Crystal record: LaY4Al2 (R-3m)

The starting structure is a calculated one from the Alexandria database (agm006005876).

We optimised the atoms and lattice with plane-wave r2SCAN in our DFT code, keeping the symmetry. We then ran the hybrid HSE06 (our DFT code) on the result. For comparison we relaxed it with PBEsol (our DFT code) and the machine-learned potential PET-OMat-S.

Computing times, on virtual CPUs of a shared AMD EPYC server
Method | k-points | One run
r2SCAN (our DFT code) | 9×9×9 | 84 s on 1 CPU
r2SCAN (VASP) | 9×9×9 | not given
PBEsol (our DFT code) | 9×9×9 | 48 s on 1 CPU
v2-sregTM (VASP) | 9×9×9 | not given
r2SCAN+SOC (our DFT code) | 9×9×9 | 2 min on 2 CPUs
HISS (our DFT code) | 9×9×9 | 68 s on 16 CPUs
HSE06 (our DFT code) | 9×9×9 | 35 s on 16 CPUs
PET-OMat-S | n/a | under 1 s on 1 CPU
One run is the wall time to compute the 7-atom cell from scratch, at fixed geometry with those k-points, plus any analysis of its bands, orbitals and charges, which differs between methods.

HSE06 tends to make a metal's bands too wide and its moments too large, so a GGA is often nearer to measurement. The density of states is a broadened average over interpolated bands, and can be 20% or more from the value at the Fermi level itself.

The crystal is trigonal, R-3m (No. 166, hexagonal axes), with a = 5.396 Å, c = 23.692 Å. Its sites are Al 6c (0, 0, 0.2805); Y 6c (0, 0, 0.1546), 6c (0, 0, 0.4183); La 3a (0, 0, 0).

At 0 K, PBEsol finds no imaginary vibration at the zone centre, though PET-OMat-S finds a vibration that is very soft or unstable.

Property | r2SCAN | HSE06 | PBEsol | PET-OMat-S
Formation energy (eV/atom) | −0.249 | n/a | −0.220 | −0.217
Volume per atom (Å³) | 28.45 | n/a | 27.09 | 28.24
Bulk modulus (GPa) | n/a | n/a | 51 | 47
Density of states at E_F (states/eV per atom) | 0.82 | 0.65 | 0.86 | n/a
Shear modulus (GPa) | n/a | n/a | 28 | 26
Debye temperature from elasticity (K) | n/a | n/a | 266 | 257
Highest phonon at Γ (cm⁻¹) | n/a | n/a | 253 | 240

It has no band gap in r2SCAN. It has none in HISS or HSE06 either.